Computed properties of Cd3Ga5 (Pmm2)

This crystal was modelled from Cd3Zn5 (Pmm2; itself made from Zn by substitution) by replacing Zn by Ga.

The geometry is from PBEsol (VASP, 500 eV cutoff) under symmetry constraints.

Computing times, on virtual CPUs of a shared server
Method | k-points | One run
PBEsol (VASP) | 14×4×8 | 4.6 min on 6 CPUs
r2SCAN (VASP) | 14×4×8 | 6.7 min on 16 CPUs
One run is the wall time to compute the 8-atom cell from scratch, at fixed geometry with those k-points, plus any analysis of its bands, orbitals and charges, which differs between methods.

An atom moved by 1.2 Å as the cell relaxed, so its bonds may not be those that it was built with. The density of states is a broadened average over interpolated bands, and can be 20% or more from the value at the Fermi level itself.

data_Cd3Ga5
_symmetry_space_group_name_H-M 'Pmm2'
_symmetry_Int_Tables_number 25
_cell_length_a 2.999
_cell_length_b 9.908
_cell_length_c 5.177
_cell_angle_alpha 90
_cell_angle_beta 90
_cell_angle_gamma 90
loop_
_atom_site_label
_atom_site_fract_x
_atom_site_fract_y
_atom_site_fract_z
Ga1 0 0.2469 0.7516
Ga2 0 0 0.0921
Ga3 0.5 0.2414 0.2426
Cd1 0.5 0 0.5943
Cd2 0.5 0.5 0.9135
Cd3 0 0.5 0.4116

In PBEsol it is unstable against its elements.

Method | Formation energy (eV/atom) | Volume per atom (Å³) | Density of states at E_F (states/eV per atom)
PBEsol | 0.048 | 19.23 | 0.36

It has no band gap in PBEsol, and the states at the Fermi level are mainly Ga p and Ga s. The machine-learned potential PET-MAD-S 1.6 has no result, as it relaxes the crystal to another structure.